Trigonal HfZrNbSe6 from first principles

This crystal was derived from HfZrNbS6 (P3m1; itself made from HfS2 by substitution) by replacing S by Se.

Method
Structure relaxed by PBE+D3(BJ) in the program VASP.

Computing times, on virtual CPUs of a shared server
Method | k-points | Work | Runs | Total CPU time
PBE+D3(BJ) (VASP) | 9×9×2 or 10×10×2 | 4 cells of 9 atoms, relaxed | 24 | 46 min
r2SCAN+rVV10 (VASP) | 9×9×2 or 10×10×2 | 4 cells of 9 atoms, fixed geometry | 4 | 88 min
This crystal was computed as one of a series. A total includes any relaxation, mostly from another method's geometry, and further runs for band edges, spin states, other properties or references, whose cells and meshes can differ.

The density of states is a broadened average over interpolated bands, and can be 20% or more from the value at the Fermi level itself.

Structure
The crystal is trigonal (P3m1). Its primitive cell in POSCAR format:
HfZrNbSe6
1.0
1.8132 -3.1406 0
-3.6265 0 0
0 0 -18.1452
Se Zr Nb Hf
6 1 1 1
Direct
0.6667 0.3333 0.7597
0.3333 0.6667 0.9118
0.6667 0.3333 0.4211
0.3333 0.6667 0.5776
0.6667 0.3333 0.0875
0.3333 0.6667 0.2422
0 0 0.6685
0 0 0.9997
0 0 0.3318

Properties
Property | PBE+D3(BJ)
Formation energy (eV/atom) | −1.140
Volume per atom (Å³) | 22.96
Density of states at E_F (states/eV per atom) | 0.34

It has no band gap in PBE+D3(BJ), and the states at the Fermi level are mainly Nb d and Se p.